In3Ga9Te2SeS9 (P31m)

In3Ga9Te2SeS9 was modelled from InGa3SeS3 (P3m1; itself made from GaS by substitution) by replacing 66.7% of the Se by Te in an ordered pattern.

How was it computed?
The DFT code relaxed the cell in PBE+D3(BJ), with the DFT code's soft PAW datasets, plane waves to 420 eV, Gaussian smearing of 0.02 eV. That geometry also served for the hybrid r2SCANh+D4.

Computing times, on virtual CPUs of a shared Intel Xeon (Granite Rapids) server
Method | k-points | One run
PBE+D3(BJ) | 4×4×1 | 3.9 min on 1 CPU
r2SCANh+D4 | 2×2×1 | 5.8 min on 2 CPUs
One run is the wall time to compute the 24-atom cell from scratch, at fixed geometry with those k-points, plus any analysis of its bands, orbitals and charges, which differs between methods.

Spin-orbit coupling is left out of the properties listed below, though the crystal holds Te. The formation energy's elemental references include the S8 molecule.

Where are the atoms?
data_In3Ga9Te2SeS9
_symmetry_space_group_name_H-M 'P31m'
_symmetry_Int_Tables_number 157
_cell_length_a 6.51
_cell_length_b 6.51
_cell_length_c 16.009
_cell_angle_alpha 90
_cell_angle_beta 90
_cell_angle_gamma 120
loop_
_atom_site_label
_atom_site_fract_x
_atom_site_fract_y
_atom_site_fract_z
S1 0 0.6664 0.6066
S2 0 0.6671 0.8856
S3 0 0 0.4177
S4 0.3333 0.6667 0.4148
Ga1 0 0 0.6688
Ga2 0.3333 0.6667 0.6689
Ga3 0 0.6776 0.174
Ga4 0 0 0.8221
Ga5 0.3333 0.6667 0.8222
Se1 0 0 0.0973
Te1 0.3333 0.6667 0.0863
In1 0 0.6693 0.3371

What does the calculation predict?
Band gap (eV): PBE+D3(BJ) gives 0.84, r2SCANh+D4 gives 1.84
Formation energy (eV/atom): PBE+D3(BJ) gives −0.574
Volume per atom (Å³): PBE+D3(BJ) gives 24.48

In PBE+D3(BJ) the gap is direct in this ordered cell; the valence edge is mainly Te p and Se p.

What is known of its stability?
At 0 K, the machine-learned potential MACE-MPA-0+D3(BJ) finds no imaginary vibration at the zone centre.